Relaxed structures: KNaSmTaO5

In KNaSmTaO5, one Na atom in 4 was replaced by Ag or Cd. All runs used one cell of 36 atoms, in which the atoms and the lattice relaxed.

KNaSmTaO5 (P4/nmm), spin-polarized, relaxed in HSE06 (our DFT code):
{"group": "P4/nmm", "origin": 2, "cell": {"a": 5.684, "c": 8.29}, "sites": [["K", "2a", 0.25, 0.75, 0], ["Na", "2c", 0.25, 0.25, 0.7596], ["O", "2c", 0.25, 0.25, 0.0383], ["O", "8j", 0.0193, 0.0193, 0.3317], ["Sm", "2b", 0.25, 0.75, 0.5], ["Ta", "2c", 0.25, 0.25, 0.2606]]}

Ag substituting for Na in KNaSmTaO5 (P4/nmm), 1 in 4, spin-polarized, relaxed in PBEsol (our DFT code):
{"group": "I4mm", "cell": {"a": 8.015, "c": 16.527}, "sites": [["Ag", "2a", 0, 0, 0.8692], ["K", "8c", 0.2493, 0.2493, 0.7504], ["Na", "2a", 0, 0, 0.3706], ["Na", "4b", 0, 0.5, 0.1292], ["O", "2a", 0, 0, 0.2315], ["O", "2a", 0, 0, 0.7304], ["O", "4b", 0, 0.5, 0.2681], ["O", "8d", 0, 0.2319, 0.5833], ["O", "8d", 0, 0.2321, 0.0842], ["O", "8d", 0, 0.2684, 0.4157], ["O", "8d", 0, 0.2699, 0.9173], ["Sm", "8c", 0.2498, 0.2498, 0.0004], ["Ta", "2a", 0, 0, 0.1196], ["Ta", "2a", 0, 0, 0.6187], ["Ta", "4b", 0, 0.5, 0.38]]}

Ag substituting for Na in KNaSmTaO5 (P4/nmm), 1 in 4, spin-polarized, relaxed in r2SCAN (VASP):
{"group": "I4mm", "cell": {"a": 8.072, "c": 16.516}, "sites": [["Ag", "2a", 0, 0, 0.8683], ["K", "8c", 0.2487, 0.2487, 0.2495], ["Na", "2a", 0, 0, 0.37], ["Na", "4b", 0, 0.5, 0.1291], ["O", "2a", 0, 0, 0.2328], ["O", "2a", 0, 0, 0.7298], ["O", "4b", 0, 0.5, 0.2676], ["O", "8d", 0, 0.2317, 0.583], ["O", "8d", 0, 0.2318, 0.0861], ["O", "8d", 0, 0.268, 0.4136], ["O", "8d", 0, 0.2719, 0.9192], ["Sm", "8c", 0.2496, 0.2496, 0.0004], ["Ta", "2a", 0, 0, 0.1208], ["Ta", "2a", 0, 0, 0.618], ["Ta", "4b", 0, 0.5, 0.3798]]}

Ag substituting for Na in KNaSmTaO5 (P4/nmm), 1 in 4, spin-polarized, relaxed in HSE06 (our DFT code):
{"group": "I4mm", "cell": {"a": 8.065, "c": 16.651}, "sites": [["Ag", "2a", 0, 0, 0.8663], ["K", "8c", 0.2494, 0.2494, 0.2492], ["Na", "2a", 0, 0, 0.3704], ["Na", "4b", 0, 0.5, 0.1299], ["O", "2a", 0, 0, 0.2301], ["O", "2a", 0, 0, 0.7277], ["O", "4b", 0, 0.5, 0.27], ["O", "8d", 0, 0.2305, 0.5827], ["O", "8d", 0, 0.2306, 0.0845], ["O", "8d", 0, 0.2697, 0.4158], ["O", "8d", 0, 0.2727, 0.9192], ["Sm", "8c", 0.2497, 0.2497, 0.0005], ["Ta", "2a", 0, 0, 0.1194], ["Ta", "2a", 0, 0, 0.6173], ["Ta", "4b", 0, 0.5, 0.3808]]}

Cd substituting for Na in KNaSmTaO5 (P4/nmm), 1 in 4, spin-polarized, relaxed in PBEsol (our DFT code):
{"group": "I4mm", "cell": {"a": 8.059, "c": 16.359}, "sites": [["Cd", "2a", 0, 0, 0.8734], ["K", "8c", 0.2469, 0.2469, 0.2472], ["Na", "2a", 0, 0, 0.3731], ["Na", "4b", 0, 0.5, 0.1277], ["O", "2a", 0, 0, 0.2324], ["O", "2a", 0, 0, 0.7381], ["O", "4b", 0, 0.5, 0.2663], ["O", "8d", 0, 0.23, 0.5882], ["O", "8d", 0, 0.2315, 0.0841], ["O", "8d", 0, 0.2641, 0.9099], ["O", "8d", 0, 0.2722, 0.4171], ["Sm", "8c", 0.2481, 0.2481, 0.5022], ["Ta", "2a", 0, 0, 0.1191], ["Ta", "2a", 0, 0, 0.6238], ["Ta", "4b", 0, 0.5, 0.3787]]}

Cd substituting for Na in KNaSmTaO5 (P4/nmm), 1 in 4, spin-polarized, relaxed in r2SCAN (VASP):
{"group": "I4mm", "cell": {"a": 8.113, "c": 16.373}, "sites": [["Cd", "2a", 0, 0, 0.8737], ["K", "8c", 0.2465, 0.2465, 0.2468], ["Na", "2a", 0, 0, 0.3729], ["Na", "4b", 0, 0.5, 0.1279], ["O", "2a", 0, 0, 0.2331], ["O", "2a", 0, 0, 0.7382], ["O", "4b", 0, 0.5, 0.2655], ["O", "8d", 0, 0.2297, 0.589], ["O", "8d", 0, 0.2311, 0.0852], ["O", "8d", 0, 0.2652, 0.9096], ["O", "8d", 0, 0.2726, 0.4159], ["Sm", "8c", 0.2479, 0.2479, 0.5023], ["Ta", "2a", 0, 0, 0.1198], ["Ta", "2a", 0, 0, 0.6241], ["Ta", "4b", 0, 0.5, 0.3779]]}
